Relaxed structures from a DFT study of Cl on O's site in Ga2O3 (R-3c)

They can include metastable forms and reference structures, such as a clean host or a free molecule. Learned potentials proposed many of the starting structures, and made any amorphous part.

A periodic cell (ClGa32O47, charge +1), relaxed in r2SCAN:
80
Lattice="-4.9855 -8.6352 0 -9.971 0 0 -4.9855 -2.8784 -8.9624" pbc="T T T"
Ga -14.921 -8.605 -8.685
Ga -9.977 -8.618 -8.675
Ga -12.465 -4.292 -8.655
Ga -7.513 -4.316 -8.705
O -8.981 -10.051 -7.87
O -16.686 -8.638 -7.933
O -9.221 -7.047 -7.851
O -11.668 -2.691 -7.888
O -6.796 -2.736 -7.875
O -13.982 -10.051 -7.848
O -11.705 -8.76 -7.839
O -14.194 -7.037 -7.831
O -11.496 -5.735 -7.822
O -6.49 -5.699 -7.845
O -14.213 -4.408 -7.84
O -9.224 -4.443 -7.844
Ga -5.1 -2.834 -7.146
Ga -12.46 -7.194 -7.013
Ga -7.481 -7.092 -7.027
Ga -9.95 -2.878 -7.024
Ga -17.276 -9.826 -6.61
Ga -12.486 -10.06 -6.425
Ga -9.971 -5.774 -6.436
Ga -14.938 -5.732 -6.41
O -15.673 -10.175 -5.637
O -10.731 -10.232 -5.617
O -13.224 -8.513 -5.596
O -8.223 -8.476 -5.636
O -15.933 -7.184 -5.612
O -10.948 -7.212 -5.592
O -13.206 -5.922 -5.57
O -8.235 -5.885 -5.61
O -10.689 -4.226 -5.567
O -5.745 -4.166 -5.588
Cl -13.287 -2.88 -5.603
O -8.459 -2.879 -5.603
Ga -9.955 -8.663 -4.796
Ga -14.958 -8.623 -4.77
Ga -7.499 -4.334 -4.785
Ga -12.293 -4.567 -4.597
Ga -12.469 -7.301 -4.176
Ga -7.474 -7.201 -4.191
Ga -9.949 -2.882 -4.179
Ga -5.1 -2.923 -4.057
O -11.476 -8.694 -3.36
O -6.509 -8.658 -3.383
O -9.207 -7.354 -3.376
O -14.207 -7.344 -3.354
O -6.72 -5.63 -3.367
O -8.996 -4.344 -3.36
O -9.227 -1.313 -3.36
O -4.241 -1.348 -3.365
O -11.705 -5.751 -3.272
O -3.995 -4.341 -3.336
O -11.667 -3.065 -3.316
O -6.796 -3.019 -3.332
Ga -9.94 -5.79 -2.524
Ga -4.991 -5.774 -2.529
Ga -2.492 -1.466 -2.547
Ga -7.514 -1.442 -2.501
Ga -9.972 -8.655 -1.953
Ga -14.982 -8.64 -1.956
Ga -12.459 -4.316 -1.863
Ga -7.493 -4.318 -1.936
O -13.237 -8.77 -1.129
O -8.24 -8.771 -1.143
O -10.707 -7.078 -1.125
O -5.753 -7.075 -1.12
O -13.46 -5.758 -1.12
O -8.455 -5.758 -1.124
O -10.705 -4.442 -1.121
O -5.752 -4.443 -1.124
O -8.242 -2.748 -1.101
O -3.268 -2.749 -1.114
O -10.964 -1.437 -1.125
O -5.979 -1.444 -1.117
Ga -12.459 -7.2 -0.379
Ga -7.493 -7.197 -0.312
Ga -9.974 -2.864 -0.293
Ga -5.012 -2.875 -0.287

A periodic cell (ClGa32O47, charge -1), relaxed in r2SCAN:
80
Lattice="-4.9855 -8.6352 0 -9.971 0 0 -4.9855 -2.8784 -8.9624" pbc="T T T"
Ga -14.933 -8.617 -8.708
Ga -12.472 -4.284 -8.652
Ga -7.487 -4.333 -8.684
Ga -9.994 -8.655 -8.647
O -14.006 -10.064 -7.869
O -8.995 -10.081 -7.86
O -11.759 -8.771 -7.879
O -16.686 -8.673 -7.919
O -14.185 -7.052 -7.866
O -9.223 -7.052 -7.901
O -6.462 -5.755 -7.887
O -11.482 -5.746 -7.888
O -9.232 -4.452 -7.894
O -14.193 -4.405 -7.852
O -6.798 -2.749 -7.903
O -11.707 -2.688 -7.84
Ga -12.445 -7.184 -7.059
Ga -7.491 -7.116 -7.058
Ga -9.959 -2.896 -7.053
Ga -5.143 -2.864 -7.03
Ga -17.322 -9.885 -6.585
Ga -12.516 -10.044 -6.453
Ga -9.961 -5.773 -6.509
Ga -14.945 -5.755 -6.446
O -10.798 -10.147 -5.749
O -8.236 -8.463 -5.66
O -8.229 -5.862 -5.651
O -5.781 -4.233 -5.748
O -15.685 -10.187 -5.64
O -13.254 -8.496 -5.627
O -15.937 -7.201 -5.638
O -10.941 -7.213 -5.644
O -13.197 -5.925 -5.621
O -10.706 -4.227 -5.62
O -8.477 -2.884 -5.642
Cl -13.436 -2.804 -5.426
Ga -9.987 -8.726 -4.84
Ga -14.972 -8.626 -4.793
Ga -7.394 -4.287 -4.837
Ga -12.317 -4.541 -4.655
Ga -12.458 -7.286 -4.23
Ga -7.5 -7.185 -4.237
Ga -9.934 -2.893 -4.219
O -11.475 -8.674 -3.401
O -6.501 -8.635 -3.409
O -14.191 -7.354 -3.388
O -9.215 -7.317 -3.403
O -6.712 -5.637 -3.409
O -8.989 -4.344 -3.393
O -6.83 -3.007 -3.393
O -9.218 -1.314 -3.395
O -11.673 -5.746 -3.33
O -3.916 -4.468 -3.32
O -11.635 -3.062 -3.341
O -4.173 -1.21 -3.349
Ga -4.983 -2.904 -2.911
Ga -9.931 -5.775 -2.562
Ga -5.01 -5.839 -2.512
Ga -7.514 -1.413 -2.515
Ga -2.413 -1.449 -2.525
Ga -14.958 -8.647 -1.987
Ga -9.95 -8.588 -1.964
Ga -7.526 -4.341 -1.976
Ga -12.418 -4.371 -1.885
O -8.472 -5.793 -1.154
O -8.226 -8.768 -1.14
O -13.266 -8.747 -1.148
O -5.744 -7.137 -1.141
O -10.733 -7.047 -1.136
O -13.449 -5.781 -1.105
O -5.865 -4.658 -1.075
O -10.668 -4.459 -1.143
O -8.233 -2.752 -1.13
O -3.03 -2.761 -1.076
O -10.9 -1.418 -1.144
O -6.075 -1.23 -1.058
Ga -5.013 -2.883 -0.481
Ga -12.473 -7.221 -0.355
Ga -7.475 -7.207 -0.326
Ga -9.96 -2.86 -0.311

A periodic cell (ClGa76O113, charge +1), relaxed in r2SCAN:
190
Lattice="7.4783 10.0743 4.4812 12.4638 -1.4392 -4.4812 -4.9855 11.5135 -4.4812" pbc="T T T"
O 5.668 10.202 -7.874
O 8.472 11.54 -7.88
O 8.225 8.541 -7.842
Ga 7.368 10.121 -7.154
Ga 10.154 11.773 -6.614
Ga 7.477 7.214 -6.41
Ga 4.957 11.519 -6.42
O 9.207 4.43 -5.598
O 6.498 5.763 -5.601
O 11.484 5.752 -5.591
O 9.22 7.033 -5.57
O 4.22 7.058 -5.608
O 11.753 8.731 -5.564
O 1.73 8.764 -5.602
O 6.718 8.787 -5.582
O 3.998 10.071 -5.601
Cl 9.156 10.074 -5.601
O 1.733 11.384 -5.598
O 6.719 11.355 -5.619
O 11.753 11.421 -5.638
O 4.225 13.079 -5.594
O 9.222 13.113 -5.631
O 6.5 14.37 -5.598
O 11.488 14.4 -5.613
O 9.21 15.712 -5.603
Ga 7.462 4.31 -4.78
Ga 12.479 4.315 -4.782
Ga -0.006 8.639 -4.781
Ga 4.958 8.616 -4.783
Ga 7.481 12.927 -4.79
Ga 2.49 12.951 -4.773
Ga 12.487 12.974 -4.768
Ga 9.97 17.266 -4.766
Ga 10.153 8.374 -4.59
Ga 12.458 1.457 -4.21
Ga 9.957 5.648 -4.175
Ga 4.985 5.76 -4.188
Ga -2.486 10.097 -4.192
Ga 2.487 10.073 -4.188
Ga 12.487 10.076 -4.175
Ga 4.993 14.383 -4.179
Ga 9.975 14.389 -4.189
Ga 12.435 18.687 -4.213
Ga 7.367 10.026 -4.049
O -1.722 14.394 -3.459
O 8.446 0.004 -3.358
O 10.728 1.292 -3.363
O 8.235 3 -3.361
O 13.22 3.017 -3.374
O 5.968 4.319 -3.373
O 10.962 4.271 -3.352
O 3.247 5.63 -3.372
O 8.229 5.61 -3.351
O 13.228 5.617 -3.357
O 0.751 7.329 -3.362
O 5.742 7.33 -3.361
O 3.462 8.629 -3.368
O 0.754 9.946 -3.359
O 3.233 11.645 -3.358
O 8.223 11.607 -3.36
O 13.22 11.649 -3.364
O -1.693 11.704 -3.415
O 5.966 12.933 -3.364
O 10.947 12.933 -3.376
O 0.981 12.971 -3.372
O 8.235 14.239 -3.371
O 3.255 14.263 -3.358
O 13.222 14.266 -3.36
O 5.744 15.95 -3.351
O 10.729 15.954 -3.364
O 8.459 17.258 -3.351
O 13.445 17.286 -3.354
O 10.716 18.575 -3.36
O 10.74 7.193 -3.262
O 8.472 8.607 -3.325
O 13.444 8.623 -3.347
O -1.519 8.657 -3.347
O 5.668 9.945 -3.329
O 10.77 9.886 -3.307
O 15.715 15.984 -3.346
Ga 4.986 2.886 -2.562
Ga 9.967 2.85 -2.527
Ga 14.948 2.986 -2.547
Ga -2.488 7.199 -2.531
Ga 2.492 7.193 -2.544
Ga 7.474 7.175 -2.515
Ga 12.504 7.168 -2.489
Ga 0.024 11.517 -2.544
Ga 4.953 11.535 -2.508
Ga 9.977 11.493 -2.531
Ga 14.953 11.521 -2.533
Ga 2.506 15.834 -2.53
Ga 7.48 15.815 -2.535
Ga 12.468 15.836 -2.536
Ga 9.965 20.147 -2.536
Ga 4.989 0.002 -1.951
Ga 2.503 4.329 -1.962
Ga 7.489 4.312 -1.95
Ga 0.019 8.62 -1.957
Ga 17.447 12.95 -1.954
Ga 12.449 4.304 -1.938
Ga 4.97 8.632 -1.933
Ga 14.951 8.64 -1.945
Ga 7.473 12.949 -1.945
Ga 2.487 12.967 -1.946
Ga 12.455 12.951 -1.945
Ga 0.02 17.277 -1.948
Ga 4.988 17.273 -1.937
Ga 9.96 17.266 -1.945
Ga 9.967 8.629 -1.847
O 1.508 2.892 -1.152
O 4.249 4.209 -1.151
O 4.236 1.586 -1.149
O 6.507 2.877 -1.133
O -0.757 4.189 -1.127
O 9.223 4.177 -1.117
O 1.743 5.889 -1.128
O 6.73 5.884 -1.12
O 11.721 5.864 -1.089
O 16.69 5.884 -1.122
O 4.004 7.198 -1.125
O 8.989 7.182 -1.09
O 13.981 7.196 -1.105
O 1.746 8.505 -1.123
O 6.716 8.509 -1.121
O 11.713 8.487 -1.091
O 16.684 8.505 -1.132
O 4.22 10.209 -1.11
O 9.203 10.207 -1.108
O 14.195 10.205 -1.12
O 1.511 11.519 -1.119
O 6.489 11.513 -1.119
O 11.478 11.506 -1.123
O 16.46 11.518 -1.125
O 4.221 12.831 -1.116
O 9.213 12.815 -1.131
O 14.191 12.82 -1.122
O 1.75 14.537 -1.119
O 6.718 14.518 -1.122
O 11.705 14.519 -1.127
O 4.008 15.842 -1.109
O 8.985 15.824 -1.126
O 1.745 17.15 -1.112
O 6.721 17.141 -1.114
O 4.231 18.848 -1.11
O 6.494 20.157 -1.118
Ga 2.489 1.447 -0.395
Ga 9.978 5.737 -0.276
Ga 4.991 5.77 -0.303
Ga 2.49 10.077 -0.29
Ga 7.462 10.075 -0.286
Ga 12.466 10.072 -0.29
Ga 17.428 10.08 -0.313
Ga 4.982 14.399 -0.294
Ga 9.967 14.388 -0.304
Ga 2.494 18.72 -0.292
Ga 5.028 2.908 0.252
Ga 2.491 7.216 0.283
Ga 7.479 7.193 0.307
Ga 12.466 7.186 0.322
Ga 4.973 11.518 0.302
Ga 9.968 11.516 0.292
Ga 14.949 11.513 0.295
Ga 2.5 15.848 0.305
Ga 7.478 15.832 0.292
O 5.758 4.464 1.114
O 3.491 5.799 1.11
O 8.465 5.758 1.131
O 5.747 7.075 1.123
O 10.728 7.061 1.135
O 3.247 8.773 1.119
O 8.232 8.767 1.121
O 13.215 8.764 1.129
O 5.959 10.079 1.119
O 10.944 10.074 1.12
O 3.239 11.392 1.121
O 8.23 11.386 1.117
O 13.214 11.383 1.113
O 5.736 13.086 1.117
O 10.724 13.085 1.107
O 3.471 14.4 1.123
O 8.458 14.394 1.11
O 5.742 15.707 1.123
Ga 4.98 8.639 1.939
Ga 9.968 8.632 1.947
Ga 7.473 12.957 1.931
Ga 7.464 10.076 2.521
O 9.204 9.944 3.347
O 6.494 8.64 3.362
O 6.713 11.641 3.357

A periodic cell (ClGa32O47, charge +1), relaxed in HSE06:
80
Lattice="-4.9855 -8.6352 0 -9.971 0 0 -4.9855 -2.8784 -8.9624" pbc="T T T"
Ga -14.918 -8.601 -8.68
Ga -9.978 -8.619 -8.67
Ga -12.463 -4.295 -8.653
Ga -7.515 -4.318 -8.703
O -8.981 -10.051 -7.872
O -16.683 -8.631 -7.933
O -9.223 -7.043 -7.851
O -11.673 -2.691 -7.886
O -6.797 -2.737 -7.878
O -13.978 -10.051 -7.849
O -11.707 -8.759 -7.84
O -14.192 -7.034 -7.829
O -11.496 -5.736 -7.825
O -6.489 -5.7 -7.847
O -14.211 -4.405 -7.838
O -9.226 -4.44 -7.845
Ga -5.105 -2.831 -7.158
Ga -12.458 -7.193 -7.014
Ga -7.482 -7.085 -7.028
Ga -9.95 -2.875 -7.028
Ga -17.268 -9.811 -6.614
Ga -12.484 -10.061 -6.421
Ga -9.975 -5.771 -6.433
Ga -14.939 -5.731 -6.405
O -15.673 -10.175 -5.641
O -10.728 -10.234 -5.62
O -13.224 -8.516 -5.595
O -8.222 -8.472 -5.637
O -15.932 -7.181 -5.611
O -10.946 -7.214 -5.594
O -13.207 -5.926 -5.57
O -8.238 -5.883 -5.611
O -10.689 -4.223 -5.565
O -5.745 -4.165 -5.586
Cl -13.287 -2.879 -5.602
O -8.461 -2.88 -5.602
Ga -9.953 -8.663 -4.802
Ga -14.96 -8.625 -4.773
Ga -7.499 -4.335 -4.786
Ga -12.283 -4.584 -4.593
Ga -12.468 -7.309 -4.178
Ga -7.473 -7.199 -4.191
Ga -9.95 -2.883 -4.176
Ga -5.105 -2.928 -4.046
O -11.475 -8.694 -3.36
O -6.511 -8.656 -3.383
O -9.205 -7.356 -3.377
O -14.206 -7.347 -3.353
O -6.723 -5.631 -3.364
O -8.993 -4.342 -3.358
O -9.227 -1.315 -3.36
O -4.243 -1.35 -3.366
O -11.698 -5.76 -3.271
O -3.995 -4.343 -3.335
O -11.671 -3.064 -3.319
O -6.796 -3.019 -3.327
Ga -2.492 -1.463 -2.553
Ga -9.933 -5.792 -2.525
Ga -4.992 -5.775 -2.534
Ga -7.515 -1.44 -2.501
Ga -9.974 -8.654 -1.951
Ga -14.985 -8.642 -1.956
Ga -12.461 -4.313 -1.862
Ga -7.491 -4.319 -1.931
O -13.239 -8.772 -1.128
O -8.242 -8.773 -1.143
O -10.711 -7.074 -1.127
O -5.752 -7.074 -1.125
O -13.456 -5.759 -1.121
O -8.455 -5.759 -1.12
O -10.709 -4.444 -1.117
O -5.75 -4.446 -1.119
O -8.244 -2.748 -1.102
O -3.269 -2.748 -1.116
O -10.966 -1.439 -1.127
O -5.979 -1.443 -1.117
Ga -12.462 -7.205 -0.382
Ga -7.49 -7.199 -0.314
Ga -9.974 -2.862 -0.292
Ga -5.014 -2.874 -0.288

A periodic cell (ClGa32O47, net moment 1 μB), relaxed in HSE06:
80
Lattice="-4.9855 -8.6352 0 -9.971 0 0 -4.9855 -2.8784 -8.9624" pbc="T T T"
Ga -14.919 -8.601 -8.679
Ga -9.979 -8.618 -8.67
Ga -12.464 -4.293 -8.65
Ga -7.516 -4.317 -8.704
O -13.98 -10.051 -7.85
O -8.984 -10.048 -7.877
O -16.681 -8.634 -7.925
O -9.223 -7.043 -7.85
O -11.67 -2.69 -7.889
O -6.795 -2.736 -7.878
O -11.707 -8.758 -7.839
O -14.193 -7.035 -7.827
O -11.497 -5.737 -7.827
O -6.492 -5.698 -7.85
O -14.212 -4.404 -7.838
O -9.225 -4.439 -7.844
Ga -5.101 -2.83 -7.157
Ga -12.459 -7.193 -7.015
Ga -7.483 -7.081 -7.028
Ga -9.95 -2.874 -7.03
Ga -17.269 -9.814 -6.613
Ga -12.486 -10.06 -6.419
Ga -9.975 -5.771 -6.433
Ga -14.937 -5.728 -6.401
O -15.671 -10.171 -5.643
O -10.732 -10.233 -5.622
O -13.226 -8.516 -5.594
O -8.22 -8.473 -5.638
O -15.93 -7.179 -5.608
O -10.944 -7.215 -5.593
O -13.203 -5.926 -5.57
O -8.237 -5.882 -5.613
O -10.688 -4.228 -5.565
O -5.75 -4.166 -5.586
Cl -13.279 -2.877 -5.599
O -8.459 -2.879 -5.601
Ga -9.951 -8.667 -4.805
Ga -14.961 -8.624 -4.772
Ga -7.5 -4.336 -4.787
Ga -12.284 -4.581 -4.595
Ga -12.469 -7.313 -4.177
Ga -7.473 -7.2 -4.191
Ga -9.951 -2.884 -4.175
Ga -5.1 -2.928 -4.049
O -11.477 -8.696 -3.36
O -6.512 -8.658 -3.383
O -9.205 -7.356 -3.376
O -14.206 -7.347 -3.353
O -6.724 -5.632 -3.364
O -8.995 -4.344 -3.36
O -4.244 -1.35 -3.365
O -9.228 -1.315 -3.36
O -11.699 -5.756 -3.278
O -3.998 -4.347 -3.335
O -11.667 -3.065 -3.315
O -6.793 -3.019 -3.326
Ga -2.493 -1.465 -2.555
Ga -9.933 -5.792 -2.526
Ga -4.993 -5.775 -2.536
Ga -7.516 -1.442 -2.502
Ga -9.974 -8.655 -1.951
Ga -14.985 -8.642 -1.956
Ga -12.461 -4.31 -1.857
Ga -7.491 -4.318 -1.93
O -13.239 -8.773 -1.132
O -8.243 -8.772 -1.144
O -10.711 -7.076 -1.129
O -5.754 -7.075 -1.125
O -13.455 -5.757 -1.12
O -8.455 -5.758 -1.119
O -10.707 -4.443 -1.116
O -5.751 -4.445 -1.12
O -8.245 -2.748 -1.102
O -3.27 -2.747 -1.113
O -10.964 -1.437 -1.124
O -5.978 -1.443 -1.115
Ga -12.462 -7.207 -0.388
Ga -7.491 -7.199 -0.314
Ga -9.974 -2.862 -0.292
Ga -5.014 -2.875 -0.288

A periodic cell (ClGa32O47, charge -1), relaxed in HSE06:
80
Lattice="-4.9855 -8.6352 0 -9.971 0 0 -4.9855 -2.8784 -8.9624" pbc="T T T"
Ga -14.936 -8.616 -8.706
Ga -7.49 -4.333 -8.682
Ga -9.992 -8.652 -8.645
Ga -12.472 -4.28 -8.647
O -14.007 -10.062 -7.865
O -8.998 -10.075 -7.868
O -11.759 -8.767 -7.88
O -16.682 -8.668 -7.906
O -14.183 -7.052 -7.863
O -9.218 -7.051 -7.9
O -6.462 -5.754 -7.889
O -11.489 -5.745 -7.888
O -14.19 -4.405 -7.856
O -9.229 -4.441 -7.888
O -6.798 -2.749 -7.913
O -11.707 -2.682 -7.838
Ga -12.446 -7.182 -7.061
Ga -7.49 -7.107 -7.057
Ga -9.958 -2.892 -7.051
Ga -5.15 -2.863 -7.04
Ga -17.318 -9.878 -6.587
Ga -12.52 -10.037 -6.454
Ga -9.961 -5.774 -6.515
Ga -14.943 -5.756 -6.446
O -10.803 -10.141 -5.768
O -5.789 -4.239 -5.767
O -8.24 -8.468 -5.656
O -8.228 -5.863 -5.655
O -15.683 -10.183 -5.643
O -13.256 -8.497 -5.624
O -15.933 -7.202 -5.637
O -10.941 -7.216 -5.648
O -13.197 -5.921 -5.618
O -10.704 -4.233 -5.619
O -8.471 -2.882 -5.636
Cl -13.436 -2.805 -5.431
Ga -9.99 -8.736 -4.844
Ga -14.973 -8.629 -4.794
Ga -7.385 -4.287 -4.835
Ga -12.31 -4.542 -4.653
Ga -12.46 -7.291 -4.232
Ga -7.5 -7.188 -4.238
Ga -9.929 -2.896 -4.214
O -11.48 -8.677 -3.411
O -6.502 -8.641 -3.414
O -14.191 -7.353 -3.389
O -9.21 -7.317 -3.399
O -6.712 -5.642 -3.417
O -8.988 -4.345 -3.389
O -6.814 -3.012 -3.376
O -9.213 -1.318 -3.395
O -11.669 -5.746 -3.342
O -3.917 -4.46 -3.299
O -11.63 -3.059 -3.347
O -4.18 -1.218 -3.337
Ga -4.978 -2.904 -2.874
Ga -9.931 -5.777 -2.568
Ga -5.015 -5.844 -2.509
Ga -7.516 -1.411 -2.509
Ga -2.408 -1.449 -2.525
Ga -14.959 -8.65 -1.986
Ga -9.953 -8.585 -1.961
Ga -7.529 -4.346 -1.97
Ga -12.416 -4.367 -1.873
O -13.276 -8.742 -1.151
O -8.478 -5.796 -1.151
O -8.23 -8.764 -1.14
O -5.747 -7.15 -1.149
O -10.739 -7.045 -1.138
O -13.438 -5.781 -1.103
O -5.88 -4.697 -1.078
O -10.669 -4.462 -1.141
O -8.236 -2.757 -1.13
O -2.993 -2.753 -1.077
O -10.891 -1.415 -1.149
O -6.1 -1.2 -1.057
Ga -5.019 -2.881 -0.488
Ga -12.478 -7.225 -0.363
Ga -7.474 -7.206 -0.333
Ga -9.961 -2.859 -0.314

A periodic cell (ClGa32O47, charge +1), relaxed in DD-RSH-CAM:
80
Lattice="-4.9855 -8.6352 0 -9.971 0 0 -4.9855 -2.8784 -8.9624" pbc="T T T"
Ga -14.921 -8.599 -8.684
Ga -9.978 -8.614 -8.676
Ga -12.465 -4.295 -8.656
Ga -7.515 -4.316 -8.707
O -13.978 -10.049 -7.85
O -8.983 -10.044 -7.878
O -16.679 -8.636 -7.918
O -9.222 -7.039 -7.851
O -11.673 -2.688 -7.889
O -6.791 -2.734 -7.881
O -11.708 -8.757 -7.842
O -14.192 -7.033 -7.829
O -11.495 -5.735 -7.825
O -6.491 -5.699 -7.848
O -14.215 -4.404 -7.841
O -9.226 -4.436 -7.846
Ga -5.103 -2.828 -7.156
Ga -12.458 -7.192 -7.011
Ga -7.482 -7.08 -7.024
Ga -9.95 -2.872 -7.026
Ga -17.266 -9.811 -6.612
Ga -12.488 -10.059 -6.425
Ga -9.973 -5.77 -6.438
Ga -14.936 -5.73 -6.406
O -15.669 -10.171 -5.644
O -10.734 -10.23 -5.625
O -13.223 -8.516 -5.593
O -8.218 -8.469 -5.637
O -15.931 -7.179 -5.609
O -10.945 -7.216 -5.596
O -13.202 -5.93 -5.569
O -8.236 -5.883 -5.613
O -10.685 -4.229 -5.562
O -5.75 -4.17 -5.582
Cl -13.286 -2.879 -5.602
O -8.462 -2.88 -5.602
Ga -9.951 -8.664 -4.8
Ga -14.958 -8.625 -4.768
Ga -7.502 -4.336 -4.781
Ga -12.281 -4.584 -4.595
Ga -12.468 -7.314 -4.182
Ga -7.473 -7.201 -4.194
Ga -9.95 -2.886 -4.179
Ga -5.102 -2.93 -4.049
O -11.476 -8.695 -3.359
O -6.509 -8.658 -3.382
O -14.205 -7.351 -3.353
O -9.205 -7.357 -3.376
O -6.724 -5.633 -3.363
O -8.993 -4.344 -3.356
O -9.227 -1.318 -3.36
O -4.246 -1.35 -3.364
O -11.694 -5.755 -3.286
O -3.998 -4.349 -3.329
O -11.671 -3.066 -3.317
O -6.79 -3.021 -3.324
Ga -9.935 -5.794 -2.521
Ga -4.993 -5.779 -2.529
Ga -2.494 -1.463 -2.549
Ga -7.515 -1.443 -2.498
Ga -9.976 -8.655 -1.955
Ga -14.984 -8.643 -1.961
Ga -12.463 -4.31 -1.862
Ga -7.491 -4.319 -1.934
O -13.238 -8.774 -1.131
O -8.244 -8.773 -1.142
O -10.714 -7.075 -1.13
O -5.754 -7.075 -1.127
O -13.452 -5.759 -1.121
O -8.459 -5.758 -1.12
O -10.713 -4.445 -1.113
O -5.752 -4.445 -1.118
O -8.246 -2.747 -1.102
O -3.268 -2.747 -1.113
O -10.967 -1.437 -1.127
O -5.981 -1.444 -1.115
Ga -12.464 -7.208 -0.382
Ga -7.491 -7.198 -0.311
Ga -9.976 -2.861 -0.288
Ga -5.013 -2.873 -0.283

A periodic cell (ClGa32O47, charge -1), relaxed in DD-RSH-CAM:
80
Lattice="-4.9855 -8.6352 0 -9.971 0 0 -4.9855 -2.8784 -8.9624" pbc="T T T"
Ga -9.995 -8.651 -8.66
Ga -14.938 -8.615 -8.711
Ga -12.48 -4.265 -8.663
Ga -7.49 -4.332 -8.704
O -14.009 -10.065 -7.856
O -9.002 -10.071 -7.874
O -11.758 -8.764 -7.887
O -16.678 -8.66 -7.892
O -9.225 -7.05 -7.896
O -14.179 -7.049 -7.86
O -6.465 -5.751 -7.901
O -11.488 -5.733 -7.888
O -14.19 -4.403 -7.865
O -9.226 -4.443 -7.885
O -6.799 -2.753 -7.927
O -11.71 -2.679 -7.842
Ga -12.445 -7.181 -7.056
Ga -7.482 -7.104 -7.053
Ga -9.962 -2.888 -7.038
Ga -5.16 -2.865 -7.038
Ga -17.319 -9.878 -6.59
Ga -12.531 -10.032 -6.467
Ga -14.937 -5.76 -6.46
Ga -9.953 -5.774 -6.496
O -10.813 -10.138 -5.787
O -5.794 -4.248 -5.787
O -15.675 -10.185 -5.656
O -10.947 -7.213 -5.66
O -8.225 -5.876 -5.662
O -13.259 -8.488 -5.63
O -8.256 -8.482 -5.641
O -15.937 -7.205 -5.648
O -13.193 -5.903 -5.608
O -10.69 -4.232 -5.626
O -8.453 -2.889 -5.622
Cl -13.443 -2.803 -5.433
Ga -10.011 -8.751 -4.835
Ga -14.976 -8.627 -4.799
Ga -7.362 -4.297 -4.818
Ga -12.294 -4.519 -4.643
Ga -12.468 -7.281 -4.245
Ga -7.508 -7.204 -4.25
Ga -9.904 -2.896 -4.219
O -11.479 -8.667 -3.437
O -6.504 -8.657 -3.43
O -14.2 -7.343 -3.399
O -9.216 -7.328 -3.393
O -6.724 -5.655 -3.446
O -8.977 -4.35 -3.383
O -11.606 -3.072 -3.377
O -9.196 -1.315 -3.406
O -11.673 -5.741 -3.349
O -6.769 -3.024 -3.323
O -4.199 -1.261 -3.292
O -3.937 -4.424 -3.243
Ga -4.969 -2.907 -2.762
Ga -9.938 -5.782 -2.559
Ga -5.037 -5.85 -2.505
Ga -2.389 -1.466 -2.522
Ga -7.506 -1.399 -2.502
Ga -14.954 -8.648 -2.003
Ga -9.946 -8.577 -1.961
Ga -7.542 -4.348 -1.967
Ga -12.416 -4.375 -1.862
O -13.291 -8.728 -1.159
O -5.755 -7.171 -1.166
O -10.866 -1.41 -1.167
O -8.229 -8.761 -1.14
O -10.744 -7.037 -1.137
O -13.436 -5.783 -1.095
O -8.486 -5.803 -1.15
O -5.903 -4.752 -1.116
O -10.664 -4.464 -1.14
O -8.239 -2.755 -1.13
O -2.932 -2.737 -1.124
O -6.138 -1.15 -1.088
Ga -12.487 -7.23 -0.363
Ga -5.044 -2.868 -0.381
Ga -7.467 -7.209 -0.336
Ga -9.963 -2.849 -0.316

A periodic cell (ClGa32O47, net moment 1 μB), relaxed in DD-RSH-CAM:
80
Lattice="-4.9855 -8.6352 0 -9.971 0 0 -4.9855 -2.8784 -8.9624" pbc="T T T"
Ga -14.92 -8.6 -8.684
Ga -9.979 -8.616 -8.675
Ga -12.464 -4.294 -8.656
Ga -7.516 -4.316 -8.708
O -13.98 -10.05 -7.852
O -8.985 -10.044 -7.879
O -16.677 -8.636 -7.917
O -9.222 -7.04 -7.851
O -6.493 -5.7 -7.851
O -11.671 -2.688 -7.888
O -6.794 -2.735 -7.881
O -11.709 -8.756 -7.84
O -14.193 -7.034 -7.828
O -11.496 -5.737 -7.827
O -14.215 -4.404 -7.84
O -9.225 -4.437 -7.844
Ga -5.104 -2.829 -7.156
Ga -12.458 -7.192 -7.009
Ga -7.482 -7.079 -7.024
Ga -9.95 -2.873 -7.026
Ga -17.265 -9.811 -6.615
Ga -12.488 -10.059 -6.425
Ga -9.974 -5.772 -6.439
Ga -14.937 -5.729 -6.405
O -15.668 -10.167 -5.645
O -10.736 -10.231 -5.624
O -13.224 -8.517 -5.592
O -8.217 -8.471 -5.639
O -15.929 -7.179 -5.608
O -10.943 -7.215 -5.593
O -13.201 -5.928 -5.569
O -8.237 -5.882 -5.615
O -10.685 -4.232 -5.563
O -5.753 -4.169 -5.584
Cl -13.28 -2.878 -5.6
O -8.46 -2.879 -5.601
Ga -9.951 -8.666 -4.801
Ga -14.959 -8.624 -4.766
Ga -7.502 -4.337 -4.781
Ga -12.281 -4.584 -4.593
Ga -12.468 -7.314 -4.182
Ga -7.473 -7.201 -4.196
Ga -9.95 -2.885 -4.179
Ga -5.104 -2.929 -4.051
O -11.478 -8.695 -3.359
O -6.511 -8.657 -3.383
O -9.205 -7.356 -3.375
O -14.205 -7.349 -3.353
O -6.725 -5.634 -3.363
O -8.994 -4.344 -3.358
O -4.247 -1.351 -3.363
O -9.228 -1.317 -3.36
O -11.695 -5.753 -3.286
O -3.999 -4.351 -3.332
O -11.668 -3.066 -3.316
O -6.791 -3.02 -3.323
Ga -9.934 -5.793 -2.522
Ga -4.993 -5.777 -2.53
Ga -2.493 -1.464 -2.549
Ga -7.516 -1.443 -2.497
Ga -9.976 -8.655 -1.955
Ga -14.984 -8.643 -1.961
Ga -12.462 -4.31 -1.861
Ga -7.491 -4.319 -1.934
O -13.237 -8.773 -1.134
O -8.244 -8.773 -1.142
O -10.713 -7.075 -1.132
O -5.753 -7.076 -1.126
O -13.453 -5.758 -1.12
O -8.457 -5.758 -1.119
O -10.71 -4.445 -1.113
O -5.751 -4.444 -1.119
O -8.246 -2.748 -1.103
O -3.268 -2.747 -1.111
O -10.964 -1.437 -1.124
O -5.979 -1.444 -1.115
Ga -12.463 -7.208 -0.383
Ga -7.491 -7.199 -0.31
Ga -9.975 -2.862 -0.288
Ga -5.013 -2.874 -0.283
